Relaxed structures: NiZrGeAs

Shear strain was applied to NiZrGeAs between [110] and [001]. The strain is the decrease of the right angle between them, in hundredths of a radian. Indices refer to the conventional cell of the ordered crystal (P4/nmm). Only the atoms relaxed in the strained cells.

NiZrGeAs (P4/nmm), spin-polarized, relaxed in PBEsol (GPAW):
{"group": "P4/nmm", "origin": 2, "cell": {"a": 3.715, "c": 9.108}, "sites": [["As", "2c", 0.25, 0.25, 0.1624], ["Ge", "2b", 0.25, 0.75, 0.5], ["Ni", "2a", 0.25, 0.75, 0], ["Zr", "2c", 0.25, 0.25, 0.74]]}

NiZrGeAs (P4/nmm), +0.75% shear strain between [110] and [001], spin-polarized, relaxed in PBEsol (GPAW):
{"group": "C2/m", "cell": {"a": 5.253, "b": 5.253, "c": 9.11, "beta": 90.43}, "sites": [["As", "4i", 0.2498, 0.5, 0.1624], ["Ge", "4h", 0, 0.2498, 0.5], ["Ni", "4g", 0, 0.2492, 0], ["Zr", "4i", 0.2496, 0, 0.2601]]}

NiZrGeAs (P4/nmm), +1.5% shear strain between [110] and [001], spin-polarized, relaxed in PBEsol (GPAW):
{"group": "C2/m", "cell": {"a": 5.254, "b": 5.253, "c": 9.11, "beta": 90.86}, "sites": [["As", "4i", 0.2496, 0.5, 0.1624], ["Ge", "4h", 0, 0.2496, 0.5], ["Ni", "4g", 0, 0.2484, 0], ["Zr", "4i", 0.2493, 0, 0.26]]}

NiZrGeAs (P4/nmm), +2.25% shear strain between [110] and [001], spin-polarized, relaxed in PBEsol (GPAW):
{"group": "C2/m", "cell": {"a": 5.254, "b": 5.253, "c": 9.11, "beta": 91.29}, "sites": [["As", "4i", 0.2495, 0.5, 0.1624], ["Ge", "4h", 0, 0.2495, 0.5], ["Ni", "4g", 0, 0.2476, 0], ["Zr", "4i", 0.2489, 0, 0.26]]}
